Relaxed structures: TaW4MoN6

Biaxial strain was applied to TaW4MoN6 in the (11-20) plane. Positive strain is tensile. The atoms and the rest of the lattice relaxed, so that the only stress is the imposed one.

TaW4MoN6 (P-6m2), relaxed in PBEsol (Quantum ESPRESSO):
{"group": "P-6m2", "cell": {"a": 2.861, "c": 17.173}, "sites": [["Mo", "1b", 0, 0, 0.5], ["N", "2i", "2/3", "1/3", 0.0848], ["N", "2i", "2/3", "1/3", 0.2499], ["N", "2i", "2/3", "1/3", 0.4142], ["Ta", "1a", 0, 0, 0], ["W", "2g", 0, 0, 0.1678], ["W", "2g", 0, 0, 0.3344]]}

TaW4MoN6 (P-6m2), -1.5% biaxial strain in the (11-20) plane, relaxed in r2SCAN (VASP):
{"group": "Amm2", "cell": {"a": 17.034, "b": 2.908, "c": 4.91}, "sites": [["Mo", "2b", 0.5, 0, 0.9986], ["N", "4c", 0.0848, 0, 0.6671], ["N", "4c", 0.2498, 0, 0.6661], ["N", "4c", 0.4136, 0, 0.6652], ["Ta", "2a", 0, 0, 0.002], ["W", "4c", 0.1679, 0, 0.0011], ["W", "4c", 0.3341, 0, 0.0003]]}

TaW4MoN6 (P-6m2), -1.5% biaxial strain in the (11-20) plane, relaxed in PBEsol (Quantum ESPRESSO):
{"group": "Amm2", "cell": {"a": 16.915, "b": 2.891, "c": 4.881}, "sites": [["Mo", "2b", 0.5, 0, 0.9989], ["N", "4c", 0.0848, 0, 0.667], ["N", "4c", 0.2501, 0, 0.6661], ["N", "4c", 0.4148, 0, 0.665], ["Ta", "2a", 0, 0, 0.0021], ["W", "4c", 0.168, 0, 0.0012], ["W", "4c", 0.3345, 0, 0.0002]]}

TaW4MoN6 (P-6m2), +1.5% biaxial strain in the (11-20) plane, relaxed in r2SCAN (VASP):
{"group": "Amm2", "cell": {"a": 17.553, "b": 2.85, "c": 5.059}, "sites": [["Mo", "2b", 0.5, 0, 0.9973], ["N", "4c", 0.0846, 0, 0.3349], ["N", "4c", 0.2493, 0, 0.3329], ["N", "4c", 0.4115, 0, 0.3314], ["Ta", "2a", 0, 0, 0.0029], ["W", "4c", 0.1673, 0, 0.0012], ["W", "4c", 0.3336, 0, 0.9995]]}

TaW4MoN6 (P-6m2), +1.5% biaxial strain in the (11-20) plane, relaxed in PBEsol (Quantum ESPRESSO):
{"group": "Amm2", "cell": {"a": 17.43, "b": 2.834, "c": 5.029}, "sites": [["Mo", "2b", 0.5, 0, 0.9978], ["N", "4c", 0.0848, 0, 0.3346], ["N", "4c", 0.2497, 0, 0.3329], ["N", "4c", 0.4134, 0, 0.3315], ["Ta", "2a", 0, 0, 0.0026], ["W", "4c", 0.1676, 0, 0.0011], ["W", "4c", 0.3342, 0, 0.9997]]}

TaW4MoN6 (P-6m2), +3% biaxial strain in the (11-20) plane, relaxed in r2SCAN (VASP):
{"group": "Amm2", "cell": {"a": 17.812, "b": 2.826, "c": 5.134}, "sites": [["Mo", "2b", 0.5, 0, 0.9859], ["N", "4c", 0.0845, 0, 0.3391], ["N", "4c", 0.2486, 0, 0.3337], ["N", "4c", 0.4095, 0, 0.3281], ["Ta", "2a", 0, 0, 0.0081], ["W", "4c", 0.1669, 0, 0.0034], ["W", "4c", 0.3329, 0, 0.9987]]}

TaW4MoN6 (P-6m2), +3% biaxial strain in the (11-20) plane, relaxed in PBEsol (Quantum ESPRESSO):
{"group": "Amm2", "cell": {"a": 17.688, "b": 2.809, "c": 5.104}, "sites": [["Mo", "2b", 0.5, 0, 0.9938], ["N", "4c", 0.0848, 0, 0.3372], ["N", "4c", 0.2494, 0, 0.3328], ["N", "4c", 0.4122, 0, 0.3289], ["Ta", "2a", 0, 0, 0.0064], ["W", "4c", 0.1674, 0, 0.0024], ["W", "4c", 0.3339, 0, 0.9986]]}

TaW4MoN6 (P-6m2), +3% biaxial strain in the (11-20) plane, other dimensions held, relaxed in r2SCAN (VASP):
{"group": "Amm2", "cell": {"a": 17.812, "b": 2.878, "c": 5.134}, "sites": [["Mo", "2b", 0.5, 0, 0.8896], ["N", "4c", 0.085, 0, 0.3411], ["N", "4c", 0.2468, 0, 0.3444], ["N", "4c", 0.4007, 0, 0.3417], ["Ta", "2a", 0, 0, 0.0088], ["W", "4c", 0.1652, 0, 0.0083], ["W", "4c", 0.3289, 0, 0.0153]]}

TaW4MoN6 (P-6m2), +3% biaxial strain in the (11-20) plane, other dimensions held, relaxed in PBEsol (Quantum ESPRESSO):
{"group": "Amm2", "cell": {"a": 17.688, "b": 2.861, "c": 5.104}, "sites": [["Mo", "2b", 0.5, 0, 0.9918], ["N", "4c", 0.0848, 0, 0.3368], ["N", "4c", 0.2493, 0, 0.3336], ["N", "4c", 0.4116, 0, 0.3301], ["Ta", "2a", 0, 0, 0.0048], ["W", "4c", 0.1675, 0, 0.0021], ["W", "4c", 0.3339, 0, 0.9992]]}
